Relaxed structures: Ta2C

In Ta2C, one Ta atom in 18 was replaced by Ti, V or W. All runs used one cell of 27 atoms, in which the atoms and the lattice relaxed.

Ti substituting for Ta in Ta2C (P-3m1), 1 in 18, relaxed in PBEsol (VASP):
{"group": "R3m", "cell": {"a": 9.278, "c": 14.76}, "sites": [["C", "9b", 0.1108, 0.5554, 0.8893], ["C", "9b", 0.1109, 0.2219, 0.8892], ["C", "9b", 0.111, 0.5555, 0.2223], ["Ta", "3a", 0, 0, 0.307], ["Ta", "3a", 0, 0, 0.6398], ["Ta", "9b", 0.2214, 0.1107, 0.8048], ["Ta", "9b", 0.2218, 0.1109, 0.1374], ["Ta", "9b", 0.222, 0.444, 0.1377], ["Ta", "18c", 0.0002, 0.3322, 0.9734], ["Ti", "3a", 0, 0, 0.9711]]}

V substituting for Ta in Ta2C (P-3m1), 1 in 18, relaxed in PBEsol (VASP):
{"group": "R3m", "cell": {"a": 9.255, "c": 14.729}, "sites": [["C", "9b", 0.1096, 0.2191, 0.8899], ["C", "9b", 0.1105, 0.5552, 0.2226], ["C", "9b", 0.1106, 0.5553, 0.8891], ["Ta", "3a", 0, 0, 0.3069], ["Ta", "3a", 0, 0, 0.6404], ["Ta", "9b", 0.2214, 0.1107, 0.1367], ["Ta", "9b", 0.2215, 0.1108, 0.8047], ["Ta", "9b", 0.2221, 0.1111, 0.4714], ["Ta", "18c", 0.0006, 0.3319, 0.9737], ["V", "3a", 0, 0, 0.967]]}

W substituting for Ta in Ta2C (P-3m1), 1 in 18, relaxed in PBEsol (VASP):
{"group": "R3m", "cell": {"a": 9.274, "c": 14.728}, "sites": [["C", "9b", 0.1105, 0.5553, 0.2225], ["C", "9b", 0.1105, 0.2211, 0.8892], ["C", "9b", 0.111, 0.5555, 0.8888], ["Ta", "3a", 0, 0, 0.3068], ["Ta", "3a", 0, 0, 0.6401], ["Ta", "9b", 0.2217, 0.1108, 0.4714], ["Ta", "9b", 0.2219, 0.1109, 0.1372], ["Ta", "9b", 0.2222, 0.4444, 0.471], ["Ta", "18c", 0.0003, 0.3328, 0.9736], ["W", "3a", 0, 0, 0.971]]}
